Relaxed structures: NaSbS2

The crystal structure of NaSbS2 was changed from C2/m to P-1, C2/c or P4/mmm. The composition was held, and the atoms and the lattice relaxed within each structure's symmetry.

NaSbS2 (C2/m), unstable to distortion according to a learned potential, relaxed in WC (Quantum ESPRESSO):
{"group": "C2/m", "cell": {"a": 12.619, "b": 5.513, "c": 5.711, "beta": 115.1}, "sites": [["Na", "4i", 0.1266, 0.5, 0.8718], ["S", "4i", 0.1166, 0, 0.8222], ["S", "4i", 0.1348, 0.5, 0.3739], ["Sb", "4i", 0.1285, 0, 0.4009]]}

NaSbS2 (C2/c), started as P-1, relaxed in r2SCAN (VASP):
{"group": "C2/c", "cell": {"a": 8.252, "b": 8.28, "c": 6.855, "beta": 124.57}, "sites": [["Na", "4e", 0, 0.3654, 0.75], ["S", "8f", 0.2222, 0.0896, 0.7407], ["Sb", "4e", 0, 0.1026, 0.25]]}

NaSbS2 (P4/mmm), unstable to distortion according to a learned potential, relaxed in r2SCAN (VASP):
{"group": "P4/mmm", "cell": {"a": 3.975, "c": 5.391}, "sites": [["Na", "1a", 0, 0, 0], ["S", "1b", 0, 0, 0.5], ["S", "1c", 0.5, 0.5, 0], ["Sb", "1d", 0.5, 0.5, 0.5]]}

NaSbS2 (P4/mmm), unstable to distortion according to a learned potential, relaxed in PBEsol (GPAW):
{"group": "P4/mmm", "cell": {"a": 3.949, "c": 5.362}, "sites": [["Na", "1a", 0, 0, 0], ["S", "1b", 0, 0, 0.5], ["S", "1c", 0.5, 0.5, 0], ["Sb", "1d", 0.5, 0.5, 0.5]]}

NaSbS2 (P4/mmm), unstable to distortion according to a learned potential, relaxed in WC (Quantum ESPRESSO):
{"group": "P4/mmm", "cell": {"a": 3.96, "c": 5.377}, "sites": [["Na", "1a", 0, 0, 0], ["S", "1b", 0, 0, 0.5], ["S", "1c", 0.5, 0.5, 0], ["Sb", "1d", 0.5, 0.5, 0.5]]}
